Monoclinic Mn2Fe5Pt3 from first principles

This crystal was built from Mn2Fe5Ni3 (P2/m; itself made from NiFe by substitution) by replacing Ni by Pt.

How was it computed?
Our DFT code relaxed the cell in PBEsol, with our DFT code's soft PAW datasets, plane waves to 420 eV, Gaussian smearing of 0.1 eV. That geometry also served for r2SCAN (VASP). A copy was also relaxed with the machine-learned potential MACE-MPA-0.

Computing times, on virtual CPUs of a shared AMD EPYC server
Method | k-points | One run
PBEsol (our DFT code) | 7×12×3 | 96 s on 2 CPUs
r2SCAN (VASP) | 7×12×3 | not given
MACE-MPA-0 | n/a | under 1 s on 1 CPU
PBEsol+DMFT (w2dynamics) | 14×8×4 | not given
One run is the wall time to compute the 10-atom cell from scratch, at fixed geometry with those k-points, plus any analysis of its bands, orbitals and charges, which differs between methods. DMFT's k-points and times are for primitive cells, which can have fewer atoms, and one run covers its bands and all the iterations of its loop.

The formation energy's elemental references include antiferromagnetic fcc Mn. The spins were started parallel, and another order may lie lower.

Where are the atoms?
The crystal is monoclinic (P2/m). Its primitive cell in JSON:
{"lattice_angstrom": [[4.496, 0.0, -0.0088], [0.0, 2.615, 0.0], [-1.458, 0.0, 10.5449]], "species": ["Mn", "Mn", "Fe", "Fe", "Fe", "Fe", "Fe", "Pt", "Pt", "Pt"], "fractional": [[0.8054, 0.5, 0.405], [0.1946, 0.5, 0.595], [0.707, 0.0, 0.5903], [0.0867, 0.0, 0.7896], [0.5, 0.0, 0.0], [0.9133, 0.0, 0.2104], [0.293, 0.0, 0.4097], [0.584, 0.5, 0.7902], [0.0, 0.5, 0.0], [0.416, 0.5, 0.2098]]}

What does the calculation predict?
Formation energy (eV/atom): MACE-MPA-0 gives −0.076
Spin moment per atom (μB): r2SCAN gives 2.24
Volume per atom (Å³): MACE-MPA-0 gives 13.18
Bulk modulus (GPa): MACE-MPA-0 gives 157

The hybrid HSE06 in our DFT code has no result, as its electronic state failed the program's own checks. Dynamical mean-field theory (PBEsol+DMFT in w2dynamics; U = 6.6 eV and J = 0.82 eV on Fe d; U = 6 eV and J = 0.76 eV on Mn d) describes the paramagnet at 600 K. Such results depend on U and J. The paramagnet is a metal whose carriers scatter off the localised d electrons of Fe, so no mass enhancement is given. It has unscreened d moments of up to 2.3 μB.

What is known of its stability?
At 0 K, MACE-MPA-0 finds no imaginary vibration in a supercell of 80 atoms.